Relaxed structures: RuFe3Si4

In RuFe3Si4, every Si atom was replaced by C, Sn or Pb. Each began in the structure of RuFe3Si4, and the atoms and the lattice relaxed within its symmetry.

RuFe3C4 (R3), relaxed in PBEsol (VASP):
{"group": "R3", "cell": {"a": 5.875, "c": 7.02}, "sites": [["C", "3a", 0, 0, 0.1942], ["C", "9b", 0.0567, 0.4748, 0.2742], ["Fe", "9b", 0.0539, 0.5983, 0.0231], ["Ru", "3a", 0, 0, 0.9139]]}

RuFe3Sn4 (R3), spin-polarized, relaxed in PBEsol (VASP):
{"group": "R3", "cell": {"a": 7.12, "c": 8.748}, "sites": [["Fe", "9b", 0.0206, 0.7657, 0.62], ["Ru", "3a", 0, 0, 0.1409], ["Sn", "3a", 0, 0, 0.8401], ["Sn", "9b", 0.1064, 0.3968, 0.053]]}
